Relaxed structures: Ca2Ni6P5

A uniaxial stress strained Ca2Ni6P5 along [001]. Positive strain is tensile. Indices refer to the conventional cell of the ordered crystal (I4/mmm). The atoms and the rest of the lattice relaxed, so that the only stress is the imposed one.

Ca2Ni6P5 (I4/mmm), -3% uniaxial strain along [001], relaxed in PBEsol (VASP):
{"group": "I4/mmm", "cell": {"a": 3.861, "c": 22.884}, "sites": [["Ca", "4e", 0, 0, 0.3479], ["Ni", "4d", 0, 0.5, 0.25], ["Ni", "8g", 0, 0.5, 0.0539], ["P", "2b", 0, 0, 0.5], ["P", "4e", 0, 0, 0.1023], ["P", "4e", 0, 0, 0.2001]]}

Ca2Ni6P5 (I4/mmm), -1.5% uniaxial strain along [001], relaxed in PBEsol (VASP):
{"group": "I4/mmm", "cell": {"a": 3.843, "c": 23.238}, "sites": [["Ca", "4e", 0, 0, 0.3479], ["Ni", "4d", 0, 0.5, 0.25], ["Ni", "8g", 0, 0.5, 0.0536], ["P", "2b", 0, 0, 0.5], ["P", "4e", 0, 0, 0.1025], ["P", "4e", 0, 0, 0.1999]]}

Ca2Ni6P5 (I4/mmm), +1.5% uniaxial strain along [001], relaxed in PBEsol (VASP):
{"group": "I4/mmm", "cell": {"a": 3.809, "c": 23.946}, "sites": [["Ca", "4e", 0, 0, 0.3481], ["Ni", "4d", 0, 0.5, 0.25], ["Ni", "8g", 0, 0.5, 0.0531], ["P", "2b", 0, 0, 0.5], ["P", "4e", 0, 0, 0.1026], ["P", "4e", 0, 0, 0.1995]]}

Ca2Ni6P5 (I4/mmm), +3% uniaxial strain along [001], relaxed in PBEsol (VASP):
{"group": "I4/mmm", "cell": {"a": 3.794, "c": 24.299}, "sites": [["Ca", "4e", 0, 0, 0.3482], ["Ni", "4d", 0, 0.5, 0.25], ["Ni", "8g", 0, 0.5, 0.0528], ["P", "2b", 0, 0, 0.5], ["P", "4e", 0, 0, 0.1025], ["P", "4e", 0, 0, 0.1995]]}

Ca2Ni6P5 (I4/mmm), +3% uniaxial strain along [001], other dimensions held, relaxed in PBEsol (VASP):
{"group": "I4/mmm", "cell": {"a": 3.825, "c": 24.299}, "sites": [["Ca", "4e", 0, 0, 0.3482], ["Ni", "4d", 0, 0.5, 0.25], ["Ni", "8g", 0, 0.5, 0.0528], ["P", "2b", 0, 0, 0.5], ["P", "4e", 0, 0, 0.1019], ["P", "4e", 0, 0, 0.1999]]}
